Monoclinic Pb3MgTeSSe2 from first principles

Pb3MgTeSSe2 was built from Pb3SnS2Se2 (R-3m; itself made from PbS by substitution) by replacing 50% of the S by Te in an ordered pattern, then replacing Sn by Mg.

Structure relaxed by r2SCAN in the program VASP. Also run on that structure: the hybrid HSE06 (VASP). Relaxed separately: PBEsol (VASP).

Computing times, on virtual CPUs of a shared Intel Xeon server
Method | k-points | One run
r2SCAN (VASP) | 5×3×5 | not given
r2SCAN (GPAW) | 5×3×5 | 34 min on 8 CPUs
PBEsol (VASP) | 5×3×5 | not given
HSE06 (VASP) | 3×2×3 | not given
One run is the wall time to compute the 16-atom cell from scratch, at fixed geometry with those k-points, plus any analysis of its bands, orbitals and charges, which differs between methods.

A machine-learned potential finds that this structure, once disturbed, distorts and gains at least 20 meV per atom. Spin-orbit coupling is left out of the properties listed below, though the crystal holds Pb and Te. The formation energy's elemental references include the S8 molecule.

The crystal is monoclinic (C2/m). Its primitive cell in extended XYZ format, in Å:
16
Lattice="-4.2774 0 0 0 -7.3879 -0.0038 2.1387 1.2378 14.1292" pbc="T T T"
S -2.139 -1.233 12.667
S 0 -4.917 1.459
Te 0 -4.886 12.593
Te -2.139 -1.264 1.532
Se 0 0.031 5.142
Se -2.139 -3.722 5.337
Se -2.139 -6.181 8.983
Se 0 -2.428 8.788
Mg 0 0 0
Mg -2.139 -3.694 -0.002
Pb 0 -0.161 10.846
Pb -2.139 -3.592 10.581
Pb -2.139 -5.989 3.279
Pb 0 -2.558 3.545
Pb 0 -4.996 7.165
Pb -2.139 -1.154 6.961

At 0 K, the machine-learned potential MACE-MPA-0 finds it unstable, with imaginary vibration at the zone centre (down to 125i cm⁻¹).

Property | Method and value
Band gap (eV) | r2SCAN gives 0.90, HSE06 gives 1.05, PBEsol gives 0.55
Formation energy (eV/atom) | r2SCAN gives −0.753, PBEsol gives −0.614
Volume per atom (Å³) | r2SCAN gives 27.90, PBEsol gives 27.01
Harmonic-mean hole mass (m_e) | r2SCAN gives 0.36, PBEsol gives 0.46

In r2SCAN the gap is indirect; the valence edge is mainly Se p, Pb s and S p; the conduction edge is mainly Pb p.